Relaxed structures: MnCo2Si

One point defect at a time was put into MnCo2Si: Si vacancy; Mn vacancy; Co vacancy. The perfect cell has 32 atoms. Its lattice was held, and the atoms relaxed.

A neutral Si vacancy in MnCo2Si (Fm-3m), 32-atom cell, spin-polarized, relaxed in LDA (VASP):
{"group": "Fm-3m", "cell": {"a": 11.026}, "sites": [["Co", "32f", 0.1244, 0.1244, 0.1244], ["Co", "32f", 0.1253, 0.1253, 0.3747], ["Mn", "8c", 0.25, 0.25, 0.25], ["Mn", "24e", 0, 0, 0.2539], ["Si", "4a", 0, 0, 0], ["Si", "24d", 0, 0.25, 0.25]]}

A neutral Mn vacancy in MnCo2Si (Fm-3m), 32-atom cell, spin-polarized, relaxed in LDA (VASP):
{"group": "Fm-3m", "cell": {"a": 11.026}, "sites": [["Co", "32f", 0.1247, 0.1247, 0.1247], ["Co", "32f", 0.1248, 0.1248, 0.3752], ["Mn", "4b", 0, 0, 0.5], ["Mn", "24d", 0, 0.25, 0.25], ["Si", "8c", 0.25, 0.25, 0.25], ["Si", "24e", 0, 0, 0.2466]]}

A neutral Co vacancy in MnCo2Si (Fm-3m), 32-atom cell, spin-polarized, relaxed in LDA (VASP):
{"group": "F-43m", "cell": {"a": 11.026}, "sites": [["Co", "4b", 0, 0, 0.5], ["Co", "4c", 0.25, 0.25, 0.25], ["Co", "4d", 0.25, 0.25, 0.75], ["Co", "24f", 0, 0, 0.2534], ["Co", "24g", 0.0008, 0.25, 0.25], ["Mn", "16e", 0.1175, 0.1175, 0.1175], ["Mn", "16e", 0.1253, 0.1253, 0.6253], ["Si", "16e", 0.1228, 0.1228, 0.8772], ["Si", "16e", 0.126, 0.126, 0.374]]}
